Relaxed structures: SiSbTe3

Sheets with different numbers of (0001) layers were taken from layered SiSbTe3, stacked as in the bulk. Indices refer to the conventional cell of the ordered crystal (R-3). Each sheet stands free in vacuum, and its atoms and in-plane lattice relaxed.

SiSbTe3 (R-3), relaxed in rVV10 (our DFT code):
{"group": "R-3", "cell": {"a": 7.345, "c": 21.374}, "sites": [["Sb", "6c", 0, 0, 0.1666], ["Si", "6c", 0, 0, 0.4455], ["Te", "18f", 0.0008, 0.6693, 0.5931]]}

SiSbTe3 (R-3), relaxed in optPBE-vdW (VASP):
{"group": "R-3", "cell": {"a": 7.318, "c": 22.065}, "sites": [["Sb", "6c", 0, 0, 0.1666], ["Si", "6c", 0, 0, 0.4472], ["Te", "18f", 0.0001, 0.3316, 0.5901]]}

SiSbTe3 (R-3), relaxed in r2SCAN+rVV10 (our DFT code):
{"group": "R-3", "cell": {"a": 7.204, "c": 21.63}, "sites": [["Sb", "6c", 0, 0, 0.1665], ["Si", "6c", 0, 0, 0.4467], ["Te", "18f", 0.0004, 0.668, 0.4096]]}

SiSbTe3 (R-3), relaxed in HSE06+D3 (VASP):
{"group": "R-3", "cell": {"a": 7.171, "c": 21.816}, "sites": [["Sb", "6c", 0, 0, 0.1667], ["Si", "6c", 0, 0, 0.4474], ["Te", "18f", 0.0001, 0.3327, 0.411]]}

A sheet of SiSbTe3 (R-3), 1 layer, relaxed in r2SCAN+D3(BJ) (our DFT code):
10
Lattice="7.1903 0 0 -3.5951 6.227 0 0 0 16.979" pbc="T T F"
Te 1.191 2.088 6.528
Te -2.383 4.151 6.528
Te 1.191 6.215 6.528
Si 0 4.151 7.339
Sb 0 0 8.489
Sb 3.595 2.076 8.489
Si 0 4.151 9.64
Te -1.191 2.088 10.451
Te 2.383 4.151 10.451
Te -1.191 6.215 10.451

A sheet of SiSbTe3 (R-3), 1 layer, relaxed in rVV10 (our DFT code):
10
Lattice="7.2924 0 0 -3.6462 6.3154 0 0 0 16.979" pbc="T T F"
Te 1.208 2.118 6.488
Te -2.416 4.21 6.488
Te 1.208 6.303 6.488
Si 0 4.21 7.325
Sb 0 0 8.49
Sb 3.646 2.105 8.489
Si 0 4.21 9.654
Te -1.208 2.118 10.49
Te 2.416 4.21 10.49
Te -1.208 6.303 10.49

A sheet of SiSbTe3 (R-3), 1 layer, relaxed in optPBE-vdW (VASP):
10
Lattice="7.2805 0 0 -3.6403 6.3051 0 0 0 16.979" pbc="T T F"
Te 1.207 2.113 6.492
Te -2.414 4.203 6.492
Te 1.207 6.294 6.492
Si 0 4.203 7.327
Sb 0 0 8.489
Sb 3.64 2.102 8.489
Si 0 4.203 9.652
Te -1.207 2.113 10.487
Te 2.414 4.203 10.487
Te -1.207 6.294 10.487

A sheet of SiSbTe3 (R-3), 1 layer, relaxed in r2SCAN+rVV10 (our DFT code):
10
Lattice="7.1845 0 0 -3.5923 6.222 0 0 0 16.979" pbc="T T F"
Te 1.192 2.084 6.528
Te -2.383 4.148 6.528
Te 1.192 6.212 6.528
Si 0 4.148 7.339
Sb 0 0 8.489
Sb 3.592 2.074 8.489
Si 0 4.148 9.64
Te -1.192 2.084 10.451
Te 2.383 4.148 10.451
Te -1.192 6.212 10.451

A sheet of SiSbTe3 (R-3), 1 layer, relaxed in HSE06+D3 (VASP):
10
Lattice="7.1622 0 0 -3.5811 6.2027 0 0 0 16.979" pbc="T T F"
Te 1.19 2.074 6.54
Te -2.38 4.135 6.54
Te 1.19 6.197 6.54
Si 0 4.135 7.341
Sb 0 0 8.489
Sb 3.581 2.068 8.489
Si 0 4.135 9.638
Te -1.19 2.074 10.439
Te 2.38 4.135 10.439
Te -1.19 6.197 10.439

A sheet of SiSbTe3 (R-3), 2 layers, relaxed in r2SCAN+D3(BJ) (our DFT code):
20
Lattice="7.1958 0 0 -3.5979 6.2317 0 0 0 24.1042" pbc="T T F"
Te 1.191 2.092 6.474
Te -2.382 4.155 6.474
Te 1.191 6.217 6.474
Si 0 4.154 7.292
Sb 0 0 8.423
Sb 3.598 2.077 8.427
Si 0 4.154 9.592
Te -1.195 2.084 10.391
Te 2.391 4.155 10.391
Te -1.196 6.225 10.391
Te 4.805 -0.001 13.714
Te 1.195 2.071 13.714
Te -2.402 4.161 13.714
Si 0 0 14.512
Sb 3.598 2.077 15.677
Sb 0 4.154 15.681
Si 0 0 16.812
Te 2.382 0 17.63
Te -1.191 2.063 17.63
Te 2.407 4.169 17.63

A sheet of SiSbTe3 (R-3), 2 layers, relaxed in rVV10 (our DFT code):
20
Lattice="7.317 0 0 -3.6585 6.3367 0 0 0 24.1042" pbc="T T F"
Te 1.205 2.126 6.475
Te -2.42 4.23 6.475
Te 1.215 6.317 6.475
Si 0 4.224 7.309
Sb 0 0 8.462
Sb 3.658 2.112 8.46
Si 0 4.224 9.639
Te -1.218 2.125 10.467
Te 2.427 4.219 10.467
Te -1.209 6.329 10.467
Te 4.89 0.005 13.637
Te 1.218 2.099 13.637
Te 4.868 4.232 13.637
Si 0 0 14.465
Sb 3.658 2.112 15.644
Sb 0 4.224 15.642
Si 0 0 16.795
Te -1.205 2.098 17.629
Te 2.444 4.244 17.629
Te -1.239 6.331 17.629

A sheet of SiSbTe3 (R-3), 2 layers, relaxed in optPBE-vdW (VASP):
20
Lattice="7.2989 0 0 -3.6494 6.321 0 0 0 24.1042" pbc="T T F"
Te 1.206 2.121 6.364
Te -2.416 4.216 6.364
Te 1.209 6.305 6.364
Si 0 4.214 7.202
Sb 0 0 8.349
Sb 3.649 2.107 8.349
Si 0 4.214 9.529
Te -1.213 2.115 10.352
Te 2.424 4.213 10.352
Te -1.211 6.314 10.352
Te 4.874 0.001 13.752
Te 1.213 2.099 13.752
Te 4.861 4.221 13.752
Si 0 0 14.576
Sb 3.649 2.107 15.755
Sb 0 4.214 15.755
Si 0 0 16.902
Te -1.206 2.093 17.74
Te 2.44 4.23 17.74
Te -1.234 6.319 17.74

A sheet of SiSbTe3 (R-3), 2 layers, relaxed in r2SCAN+rVV10 (our DFT code):
20
Lattice="7.1947 0 0 -3.5974 6.2308 0 0 0 24.1042" pbc="T T F"
Te 1.191 2.09 6.475
Te -2.383 4.154 6.475
Te 1.191 6.217 6.475
Si 0 4.154 7.293
Sb 0 0 8.424
Sb 3.597 2.077 8.426
Si 0 4.154 9.595
Te -1.196 2.081 10.394
Te 2.393 4.155 10.394
Te -1.197 6.226 10.394
Te 1.196 2.073 13.71
Te -2.4 4.159 13.71
Te 1.204 6.23 13.71
Si 0 0 14.509
Sb 3.597 2.077 15.678
Sb 0 4.154 15.68
Si 0 0 16.811
Te 2.383 0 17.629
Te -1.191 2.063 17.629
Te 2.406 4.167 17.629

A sheet of SiSbTe3 (R-3), 2 layers, relaxed in HSE06+D3 (VASP):
20
Lattice="7.1657 0 0 -3.5828 6.2056 0 0 0 24.1042" pbc="T T F"
Te 1.191 2.077 6.461
Te -2.38 4.136 6.461
Te 1.189 6.198 6.461
Si 0 4.137 7.265
Sb 0 0 8.401
Sb 3.583 2.069 8.403
Si 0 4.137 9.563
Te -1.192 2.07 10.353
Te 2.386 4.139 10.353
Te -1.194 6.203 10.353
Te 1.192 2.067 13.751
Te -2.389 4.14 13.751
Te 1.197 6.204 13.751
Si 0 0 14.542
Sb 3.583 2.069 15.701
Sb 0 4.137 15.703
Si 0 0 16.839
Te 2.38 0.001 17.643
Te 5.975 2.06 17.643
Te 2.394 4.144 17.643

A sheet of SiSbTe3 (R-3), 4 layers, relaxed in r2SCAN+D3(BJ) (our DFT code):
40
Lattice="7.2077 0 0 -3.6039 6.2421 0 0 0 38.3547" pbc="T T F"
Te 1.191 2.095 6.517
Te -2.385 4.164 6.517
Te 1.194 6.226 6.517
Si 0 4.161 7.328
Sb 0 0 8.462
Sb 3.604 2.081 8.462
Si 0 4.161 9.628
Te -1.198 2.089 10.422
Te 2.394 4.16 10.422
Te -1.196 6.235 10.422
Te 4.815 0 13.669
Te 1.197 2.072 13.669
Te -2.408 4.17 13.669
Si 0 0 14.467
Sb 3.604 2.081 15.614
Sb 0 4.161 15.617
Si 0 0 16.767
Te 2.393 -0.001 17.564
Te -1.196 2.072 17.564
Te 2.407 4.17 17.564
Te 4.8 0.008 20.79
Te 1.211 2.081 20.79
Te 4.801 4.152 20.79
Si 3.604 2.081 21.588
Sb 0 0 22.74
Sb 0 4.161 22.738
Si 3.604 2.081 23.888
Te 2.407 0.009 24.686
Te 5.996 2.08 24.686
Te 2.408 4.153 24.686
Te 1.196 2.087 27.933
Te -2.394 4.163 27.933
Te 1.198 6.234 27.933
Si 0 4.161 28.727
Sb 0 0 29.893
Sb 3.604 2.081 29.893
Si 0 4.161 31.027
Te -1.194 2.097 31.838
Te 2.385 4.159 31.838
Te -1.191 6.228 31.838

A sheet of SiSbTe3 (R-3), 4 layers, relaxed in rVV10 (our DFT code):
40
Lattice="7.34 0 0 -3.67 6.3566 0 0 0 38.3547" pbc="T T F"
Te 1.208 2.136 6.558
Te -2.424 4.242 6.558
Te 1.216 6.335 6.558
Si 0 4.238 7.385
Sb 0 0 8.534
Sb 3.67 2.119 8.535
Si 0 4.238 9.714
Te -1.22 2.134 10.535
Te 2.432 4.233 10.535
Te -1.212 6.347 10.535
Te 4.908 0.008 13.651
Te 1.223 2.102 13.651
Te 4.879 4.247 13.651
Si 0 0 14.476
Sb 3.67 2.119 15.638
Sb 0 4.238 15.639
Si 0 0 16.806
Te -1.209 2.11 17.629
Te 2.447 4.254 17.629
Te -1.238 6.349 17.629
Te 4.879 0.009 20.726
Te 1.238 2.127 20.726
Te 4.893 4.221 20.726
Si 3.67 2.119 21.549
Sb 0 0 22.717
Sb 0 4.238 22.716
Si 3.67 2.119 23.878
Te 2.447 0.017 24.703
Te 6.102 2.111 24.703
Te 2.461 4.229 24.703
Te 1.212 2.129 27.819
Te -2.432 4.242 27.819
Te 1.22 6.342 27.819
Si 0 4.238 28.64
Sb 0 0 29.82
Sb 3.67 2.119 29.821
Si 0 4.238 30.97
Te -1.216 2.141 31.797
Te 2.424 4.233 31.797
Te -1.208 6.339 31.797

A sheet of SiSbTe3 (R-3), 4 layers, relaxed in optPBE-vdW (VASP):
40
Lattice="7.3278 0 0 -3.6639 6.3461 0 0 0 38.3547" pbc="T T F"
Te 1.207 2.133 6.325
Te -2.42 4.234 6.325
Te 1.213 6.325 6.325
Si 0 4.231 7.157
Sb 0 0 8.301
Sb 3.664 2.115 8.297
Si 0 4.231 9.482
Te -1.218 2.127 10.294
Te 2.431 4.228 10.294
Te -1.213 6.337 10.294
Te 4.898 0.004 13.587
Te 1.218 2.102 13.587
Te 4.876 4.24 13.587
Si 0 0 14.405
Sb 3.664 2.115 15.566
Sb 0 4.231 15.568
Si 0 0 16.731
Te -1.212 2.106 17.549
Te 2.446 4.244 17.549
Te -1.234 6.343 17.549
Te 4.876 0.01 20.806
Te 1.234 2.119 20.806
Te 4.882 4.218 20.806
Si 3.664 2.115 21.624
Sb 0 0 22.789
Sb 0 4.231 22.787
Si 3.664 2.115 23.949
Te 2.446 0.013 24.768
Te 6.093 2.112 24.768
Te 2.452 4.221 24.768
Te 1.213 2.124 28.061
Te -2.431 4.234 28.061
Te 1.218 6.334 28.061
Si 0 4.231 28.873
Sb 0 0 30.057
Sb 3.664 2.115 30.054
Si 0 4.231 31.198
Te -1.213 2.136 32.029
Te 2.42 4.227 32.029
Te -1.207 6.329 32.029

A sheet of SiSbTe3 (R-3), 4 layers, relaxed in r2SCAN+rVV10 (our DFT code):
40
Lattice="7.2074 0 0 -3.6037 6.2418 0 0 0 38.3547" pbc="T T F"
Te 1.193 2.096 6.467
Te -2.385 4.161 6.467
Te 1.192 6.227 6.467
Si 0 4.161 7.282
Sb 0 0 8.409
Sb 3.604 2.081 8.413
Si 0 4.161 9.584
Te -1.197 2.085 10.377
Te 2.396 4.162 10.377
Te -1.199 6.236 10.377
Te 1.195 2.074 13.646
Te -2.405 4.17 13.646
Te 1.21 6.24 13.646
Si 0 0 14.449
Sb 3.604 2.081 15.594
Sb 0 4.161 15.603
Si 0 0 16.751
Te 2.394 0.002 17.553
Te 6.009 2.072 17.553
Te 2.408 4.167 17.553
Te 4.802 0.008 20.802
Te 1.21 2.079 20.802
Te 4.799 4.155 20.802
Si 3.604 2.081 21.604
Sb 0 0 22.76
Sb 0 4.161 22.752
Si 3.604 2.081 23.906
Te 2.408 0.007 24.708
Te 5.997 2.083 24.708
Te 2.405 4.153 24.708
Te 1.199 2.087 27.978
Te -2.396 4.16 27.978
Te 1.197 6.237 27.978
Si 0 4.161 28.771
Sb 0 0 29.941
Sb 3.604 2.081 29.946
Si 0 4.161 31.072
Te -1.192 2.096 31.888
Te 2.385 4.161 31.888
Te -1.193 6.226 31.888

A sheet of SiSbTe3 (R-3), 4 layers, relaxed in HSE06+D3 (VASP):
40
Lattice="7.1691 0 0 -3.5845 6.2086 0 0 0 38.3547" pbc="T T F"
Te 1.191 2.078 6.315
Te -2.38 4.138 6.315
Te 1.189 6.201 6.315
Si 0 4.139 7.118
Sb 0 0 8.256
Sb 3.585 2.07 8.254
Si 0 4.139 9.415
Te -1.192 2.072 10.205
Te 2.386 4.14 10.205
Te -1.194 6.205 10.205
Te 1.191 2.066 13.602
Te -2.391 4.144 13.602
Te 1.2 6.207 13.602
Si 0 0 14.396
Sb 3.585 2.07 15.544
Sb 0 4.139 15.544
Si 0 0 16.693
Te 2.385 0.001 17.487
Te 5.976 2.065 17.487
Te 2.393 4.143 17.487
Te 4.778 0.005 20.868
Te 1.2 2.068 20.868
Te 4.776 4.136 20.868
Si 3.585 2.07 21.662
Sb 0 0 22.81
Sb 0 4.139 22.811
Si 3.585 2.07 23.959
Te 2.393 0.004 24.753
Te 5.969 2.071 24.753
Te 2.391 4.134 24.753
Te 1.194 2.073 28.15
Te -2.386 4.138 28.15
Te 1.192 6.206 28.15
Si 0 4.139 28.939
Sb 0 0 30.1
Sb 3.585 2.07 30.099
Si 0 4.139 31.237
Te -1.189 2.077 32.04
Te 2.38 4.14 32.04
Te -1.191 6.2 32.04
